Relaxed structures: TiPt3

The amount of Au in TiPt3 was varied, by putting it in place of one Ti atom in cells of 36 and 16 atoms. In each cell the atoms and the lattice relaxed.

TiPt3 (Pm-3m), relaxed in SCAN (VASP):
{"group": "Pm-3m", "cell": {"a": 3.876}, "sites": [["Pt", "3c", 0, 0.5, 0.5], ["Ti", "1a", 0, 0, 0]]}

Au substituting for Ti in TiPt3 (Pm-3m), 11.1% Au, relaxed in r2SCAN (our DFT code):
{"group": "R-3", "cell": {"a": 9.619, "c": 20.399}, "sites": [["Au", "3a", 0, 0, 0], ["Pt", "9e", 0, 0.5, 0], ["Pt", "18f", 0, 0.1711, 0.1137], ["Pt", "18f", 0.0012, 0.1667, 0.4445], ["Pt", "18f", 0.0013, 0.8343, 0.2225], ["Pt", "18f", 0.0083, 0.5049, 0.3336], ["Ti", "6c", 0, 0, 0.3337], ["Ti", "18f", 0.0007, 0.6655, 0.4454]]}

Au substituting for Ti in TiPt3 (Pm-3m), 11.1% Au, relaxed in PBEsol (our DFT code):
{"group": "R-3", "cell": {"a": 9.565, "c": 20.285}, "sites": [["Au", "3a", 0, 0, 0], ["Pt", "9e", 0, 0.5, 0], ["Pt", "18f", 0.0001, 0.1708, 0.1136], ["Pt", "18f", 0.001, 0.1667, 0.4445], ["Pt", "18f", 0.0011, 0.8341, 0.2225], ["Pt", "18f", 0.0077, 0.5045, 0.3335], ["Ti", "6c", 0, 0, 0.3337], ["Ti", "18f", 0.0004, 0.6655, 0.4452]]}

Au substituting for Ti in TiPt3 (Pm-3m), 11.1% Au, relaxed in HSE06 (our DFT code):
{"group": "R-3", "cell": {"a": 9.59, "c": 20.333}, "sites": [["Au", "3a", 0, 0, 0], ["Pt", "9e", 0, 0.5, 0], ["Pt", "18f", 0.0001, 0.8287, 0.8861], ["Pt", "18f", 0.0015, 0.8345, 0.2226], ["Pt", "18f", 0.0017, 0.167, 0.4446], ["Pt", "18f", 0.0087, 0.505, 0.3335], ["Ti", "6c", 0, 0, 0.3337], ["Ti", "18f", 0.0008, 0.6654, 0.4455]]}

Au substituting for Ti in TiPt3 (Pm-3m), 25% Au, relaxed in r2SCAN (our DFT code):
{"group": "Im-3m", "cell": {"a": 7.87}, "sites": [["Au", "2a", 0, 0, 0], ["Pt", "24h", 0, 0.2545, 0.2545], ["Ti", "6b", 0, 0, 0.5]]}

Au substituting for Ti in TiPt3 (Pm-3m), 25% Au, relaxed in PBEsol (our DFT code):
{"group": "Im-3m", "cell": {"a": 7.824}, "sites": [["Au", "2a", 0, 0, 0], ["Pt", "24h", 0, 0.2542, 0.2542], ["Ti", "6b", 0, 0, 0.5]]}

Au substituting for Ti in TiPt3 (Pm-3m), 25% Au, relaxed in SCAN (VASP):
{"group": "Im-3m", "cell": {"a": 7.782}, "sites": [["Au", "2a", 0, 0, 0], ["Pt", "24h", 0, 0.2548, 0.2548], ["Ti", "6b", 0, 0, 0.5]]}

Au substituting for Ti in TiPt3 (Pm-3m), 25% Au, relaxed in HSE06 (our DFT code):
{"group": "Im-3m", "cell": {"a": 7.847}, "sites": [["Au", "2a", 0, 0, 0], ["Pt", "24h", 0, 0.2547, 0.2547], ["Ti", "6b", 0, 0, 0.5]]}

Au substituting for Ti in TiPt3 (Pm-3m), 25% Au, relaxed in HISS (our DFT code):
{"group": "Im-3m", "cell": {"a": 7.823}, "sites": [["Au", "2a", 0, 0, 0], ["Pt", "24h", 0, 0.2548, 0.2548], ["Ti", "6b", 0, 0, 0.5]]}
